Relaxed structures: TiMnPd2Sb2

One point defect at a time was put into TiMnPd2Sb2: Pd-on-Ti antisite; Sb vacancy (site 2 of 2). The perfect cell has 24 atoms. Its lattice was held, and the atoms relaxed.

TiMnPd2Sb2 (R3m), spin-polarized, relaxed in LDA (VASP):
{"group": "R3m", "cell": {"a": 4.303, "c": 21.215}, "sites": [["Mn", "3a", 0, 0, 0.1248], ["Pd", "3a", 0, 0, 0.5019], ["Pd", "3a", 0, 0, 0.9976], ["Sb", "3a", 0, 0, 0.3771], ["Sb", "3a", 0, 0, 0.8738], ["Ti", "3a", 0, 0, 0.6249]]}

A neutral Pd-on-Ti antisite in TiMnPd2Sb2 (R3m), 24-atom cell, spin-polarized, relaxed in LDA (VASP):
{"group": "R3m", "cell": {"a": 8.606, "c": 21.215}, "sites": [["Mn", "3a", 0, 0, 0.6243], ["Mn", "9b", 0.1672, 0.3345, 0.958], ["Pd", "3a", 0, 0, 0.1274], ["Pd", "3a", 0, 0, 0.498], ["Pd", "3a", 0, 0, 0.9964], ["Pd", "9b", 0.0173, 0.5086, 0.4997], ["Pd", "9b", 0.1669, 0.3339, 0.3349], ["Sb", "3a", 0, 0, 0.3735], ["Sb", "3a", 0, 0, 0.8775], ["Sb", "9b", 0.0058, 0.5029, 0.8748], ["Sb", "9b", 0.1699, 0.3398, 0.7084], ["Ti", "9b", 0.0015, 0.5007, 0.1251]]}

A neutral Sb vacancy (site 2 of 2) in TiMnPd2Sb2 (R3m), 24-atom cell, spin-polarized, relaxed in LDA (VASP):
{"group": "R3m", "cell": {"a": 8.606, "c": 21.215}, "sites": [["Mn", "3a", 0, 0, 0.6261], ["Mn", "9b", 0.003, 0.5015, 0.6223], ["Pd", "3a", 0, 0, 0.0001], ["Pd", "3a", 0, 0, 0.4992], ["Pd", "9b", 0.0013, 0.5006, 0.4976], ["Pd", "9b", 0.0014, 0.5007, 0.0025], ["Sb", "3a", 0, 0, 0.3753], ["Sb", "9b", 0.0002, 0.5001, 0.8772], ["Sb", "9b", 0.0003, 0.5001, 0.3729], ["Ti", "3a", 0, 0, 0.1233], ["Ti", "9b", 0.1697, 0.3393, 0.4605]]}
